Relaxed structures: Cs2P2SO5

Biaxial strain was applied to Cs2P2SO5 in the (001) plane. Positive strain is tensile. Indices refer to the conventional cell of the ordered crystal (Imm2). The atoms and the rest of the lattice relaxed, so that the only stress is the imposed one.

Cs2P2SO5 (Imm2), relaxed in r2SCAN (our DFT code):
{"group": "Imm2", "cell": {"a": 6.795, "b": 8.55, "c": 8.177}, "sites": [["Cs", "2a", 0, 0, 0.2579], ["Cs", "2a", 0, 0, 0.7406], ["O", "2b", 0, 0.5, 0.8733], ["O", "8e", 0.1895, 0.2623, 0.9821], ["P", "4d", 0, 0.3486, 0.9973], ["S", "2b", 0, 0.5, 0.2054]]}

Cs2P2SO5 (Imm2), relaxed in LDA (CP2K):
{"group": "Imm2", "cell": {"a": 6.547, "b": 8.336, "c": 7.8}, "sites": [["Cs", "2a", 0, 0, 0.2572], ["Cs", "2a", 0, 0, 0.7354], ["O", "2b", 0, 0.5, 0.8668], ["O", "8e", 0.1971, 0.2573, 0.9824], ["P", "4d", 0, 0.3455, 0.9982], ["S", "2b", 0, 0.5, 0.2144]]}

Cs2P2SO5 (Imm2), -2% biaxial strain in the (001) plane, relaxed in r2SCAN (our DFT code):
{"group": "Imm2", "cell": {"a": 6.661, "b": 8.375, "c": 8.315}, "sites": [["Cs", "2a", 0, 0, 0.2606], ["Cs", "2a", 0, 0, 0.7377], ["O", "2b", 0, 0.5, 0.8751], ["O", "8e", 0.1935, 0.258, 0.9825], ["P", "4d", 0, 0.3457, 0.9973], ["S", "2b", 0, 0.5, 0.202]]}

Cs2P2SO5 (Imm2), -2% biaxial strain in the (001) plane, relaxed in PBEsol (our DFT code):
{"group": "Imm2", "cell": {"a": 6.587, "b": 8.323, "c": 8.306}, "sites": [["Cs", "2a", 0, 0, 0.2619], ["Cs", "2a", 0, 0, 0.7408], ["O", "2b", 0, 0.5, 0.8728], ["O", "8e", 0.1969, 0.2558, 0.9822], ["P", "4d", 0, 0.3446, 0.997], ["S", "2b", 0, 0.5, 0.2019]]}

Cs2P2SO5 (Imm2), -2% biaxial strain in the (001) plane, relaxed in LDA (CP2K):
{"group": "Imm2", "cell": {"a": 6.418, "b": 8.166, "c": 7.943}, "sites": [["Cs", "2a", 0, 0, 0.2603], ["Cs", "2a", 0, 0, 0.7325], ["O", "2b", 0, 0.5, 0.8688], ["O", "8e", 0.2012, 0.253, 0.9828], ["P", "4d", 0, 0.3426, 0.9983], ["S", "2b", 0, 0.5, 0.2106]]}

Cs2P2SO5 (Imm2), -1% biaxial strain in the (001) plane, relaxed in r2SCAN (our DFT code):
{"group": "Imm2", "cell": {"a": 6.729, "b": 8.46, "c": 8.243}, "sites": [["Cs", "2a", 0, 0, 0.2592], ["Cs", "2a", 0, 0, 0.7389], ["O", "2b", 0, 0.5, 0.8742], ["O", "8e", 0.1915, 0.2602, 0.9823], ["P", "4d", 0, 0.3471, 0.9974], ["S", "2b", 0, 0.5, 0.2038]]}

Cs2P2SO5 (Imm2), -1% biaxial strain in the (001) plane, relaxed in PBEsol (our DFT code):
{"group": "Imm2", "cell": {"a": 6.654, "b": 8.408, "c": 8.241}, "sites": [["Cs", "2a", 0, 0, 0.2607], ["Cs", "2a", 0, 0, 0.7423], ["O", "2b", 0, 0.5, 0.872], ["O", "8e", 0.1948, 0.2578, 0.9819], ["P", "4d", 0, 0.346, 0.9969], ["S", "2b", 0, 0.5, 0.2035]]}

Cs2P2SO5 (Imm2), -1% biaxial strain in the (001) plane, relaxed in LDA (CP2K):
{"group": "Imm2", "cell": {"a": 6.483, "b": 8.249, "c": 7.869}, "sites": [["Cs", "2a", 0, 0, 0.2589], ["Cs", "2a", 0, 0, 0.7339], ["O", "2b", 0, 0.5, 0.8677], ["O", "8e", 0.1991, 0.2551, 0.9826], ["P", "4d", 0, 0.3441, 0.9983], ["S", "2b", 0, 0.5, 0.2126]]}

Cs2P2SO5 (Imm2), +1% biaxial strain in the (001) plane, relaxed in r2SCAN (our DFT code):
{"group": "Imm2", "cell": {"a": 6.865, "b": 8.631, "c": 8.124}, "sites": [["Cs", "2a", 0, 0, 0.2568], ["Cs", "2a", 0, 0, 0.742], ["O", "2b", 0, 0.5, 0.8727], ["O", "8e", 0.1876, 0.2642, 0.9818], ["P", "4d", 0, 0.3498, 0.9972], ["S", "2b", 0, 0.5, 0.2067]]}

Cs2P2SO5 (Imm2), +1% biaxial strain in the (001) plane, relaxed in PBEsol (our DFT code):
{"group": "Imm2", "cell": {"a": 6.789, "b": 8.577, "c": 8.137}, "sites": [["Cs", "2a", 0, 0, 0.2591], ["Cs", "2a", 0, 0, 0.7463], ["O", "2b", 0, 0.5, 0.8705], ["O", "8e", 0.1907, 0.2619, 0.9813], ["P", "4d", 0, 0.3487, 0.9966], ["S", "2b", 0, 0.5, 0.2058]]}

Cs2P2SO5 (Imm2), +1% biaxial strain in the (001) plane, relaxed in LDA (CP2K):
{"group": "Imm2", "cell": {"a": 6.614, "b": 8.416, "c": 7.743}, "sites": [["Cs", "2a", 0, 0, 0.2558], ["Cs", "2a", 0, 0, 0.7368], ["O", "2b", 0, 0.5, 0.8661], ["O", "8e", 0.1949, 0.2591, 0.9822], ["P", "4d", 0, 0.3468, 0.9982], ["S", "2b", 0, 0.5, 0.216]]}

Cs2P2SO5 (Imm2), +2% biaxial strain in the (001) plane, relaxed in r2SCAN (our DFT code) (doubtful: two programs disagree under PBEsol):
{"group": "Imm2", "cell": {"a": 6.933, "b": 8.717, "c": 8.078}, "sites": [["Cs", "2a", 0, 0, 0.256], ["Cs", "2a", 0, 0, 0.7439], ["O", "2b", 0, 0.5, 0.872], ["O", "8e", 0.1856, 0.2662, 0.9815], ["P", "4d", 0, 0.3511, 0.9971], ["S", "2b", 0, 0.5, 0.2077]]}

Cs2P2SO5 (Imm2), +2% biaxial strain in the (001) plane, relaxed in PBEsol (our DFT code) (doubtful: two programs disagree under PBEsol):
{"group": "Imm2", "cell": {"a": 6.856, "b": 8.662, "c": 8.1}, "sites": [["Cs", "2a", 0, 0, 0.2591], ["Cs", "2a", 0, 0, 0.7488], ["O", "2b", 0, 0.5, 0.8697], ["O", "8e", 0.1888, 0.2639, 0.9808], ["P", "4d", 0, 0.35, 0.9963], ["S", "2b", 0, 0.5, 0.2064]]}

Cs2P2SO5 (Imm2), +2% biaxial strain in the (001) plane, relaxed in LDA (CP2K):
{"group": "Imm2", "cell": {"a": 6.68, "b": 8.499, "c": 7.69}, "sites": [["Cs", "2a", 0, 0, 0.2546], ["Cs", "2a", 0, 0, 0.7385], ["O", "2b", 0, 0.5, 0.8653], ["O", "8e", 0.193, 0.2611, 0.982], ["P", "4d", 0, 0.348, 0.9981], ["S", "2b", 0, 0.5, 0.2174]]}

Cs2P2SO5 (Imm2), +2% biaxial strain in the (001) plane, other dimensions held, relaxed in r2SCAN (our DFT code):
{"group": "Imm2", "cell": {"a": 6.933, "b": 8.717, "c": 8.18}, "sites": [["Cs", "2a", 0, 0, 0.258], ["Cs", "2a", 0, 0, 0.7459], ["O", "2b", 0, 0.5, 0.8732], ["O", "8e", 0.1857, 0.2662, 0.9812], ["P", "4d", 0, 0.351, 0.9966], ["S", "2b", 0, 0.5, 0.2047]]}

Cs2P2SO5 (Imm2), +2% biaxial strain in the (001) plane, other dimensions held, relaxed in PBEsol (our DFT code):
{"group": "Imm2", "cell": {"a": 6.856, "b": 8.662, "c": 8.185}, "sites": [["Cs", "2a", 0, 0, 0.2616], ["Cs", "2a", 0, 0, 0.7513], ["O", "2b", 0, 0.5, 0.8706], ["O", "8e", 0.1888, 0.2639, 0.9804], ["P", "4d", 0, 0.3499, 0.9957], ["S", "2b", 0, 0.5, 0.2037]]}

Cs2P2SO5 (Imm2), +2% biaxial strain in the (001) plane, other dimensions held, relaxed in LDA (CP2K):
{"group": "Imm2", "cell": {"a": 6.68, "b": 8.499, "c": 7.8}, "sites": [["Cs", "2a", 0, 0, 0.2567], ["Cs", "2a", 0, 0, 0.7401], ["O", "2b", 0, 0.5, 0.8668], ["O", "8e", 0.193, 0.2611, 0.9818], ["P", "4d", 0, 0.3479, 0.9977], ["S", "2b", 0, 0.5, 0.2139]]}
